Computed properties of Sc3BAlN5 (Cm)

Sc3BAlN5 was derived from Sc3GaAlN5 (Cm; itself made from ScN by substitution) by replacing Ga by B.

Method
PBEsol: plane-wave DFT, gave the structure
HSE03: hybrid DFT, at the PBEsol geometry
PET-OMAD-S: machine-learned potential, relaxed for itself

Computing times, on virtual CPUs of a shared Intel Xeon (Granite Rapids) server
Method | k-points | One run
PBEsol | 8×8×8 | 2.9 min on 1 CPU
r2SCAN | 8×8×8 | 2.3 min on 2 CPUs
HSE03 | 4×4×4 | 5.3 min on 1 CPU
PET-OMAD-S | n/a | under 1 s on 1 CPU
One run is the wall time to compute the 10-atom cell from scratch, at fixed geometry with those k-points, plus any analysis of its bands, orbitals and charges, which differs between methods.

An atom moved by 1.0 Å as the cell relaxed, so its bonds may not be those that it was built with. A machine-learned potential finds that this structure, once disturbed, distorts and gains at least 67 meV per atom.

Structure
data_Sc3BAlN5
_symmetry_space_group_name_H-M 'Cm'
_symmetry_Int_Tables_number 8
_cell_length_a 10.792
_cell_length_b 2.971
_cell_length_c 7.565
_cell_angle_alpha 90
_cell_angle_beta 121.63
_cell_angle_gamma 90
loop_
_atom_site_label
_atom_site_fract_x
_atom_site_fract_y
_atom_site_fract_z
N1 0.388 0 0.0991
N2 0.1781 0 0.2691
N3 0.9885 0 0.5315
N4 0.7614 0 0.7129
N5 0.5816 0 0.864
Al1 0.2104 0 0.8159
Sc1 0.9745 0 0.9623
Sc2 0.7967 0 0.2085
Sc3 0.6144 0 0.3968
B1 0.5064 0 0.6399

Properties
Property | Method and value
Band gap (eV) | PBEsol gives 0.71, HSE03 gives 1.67
Formation energy (eV/atom) | PBEsol gives −1.390, PET-OMAD-S gives −1.433
Volume per atom (Å³) | PBEsol gives 10.33, PET-OMAD-S gives 10.31
Bulk modulus (GPa) | PBEsol gives 185, PET-OMAD-S gives 181

In PBEsol the gap is indirect; the valence edge is mainly N p; the conduction edge is mainly Sc d.

Stability
At 0 K, PBEsol finds no imaginary vibration at the zone centre, though r2SCAN in a DFT program finds it unstable, with imaginary vibration at the zone centre (down to 193i cm⁻¹).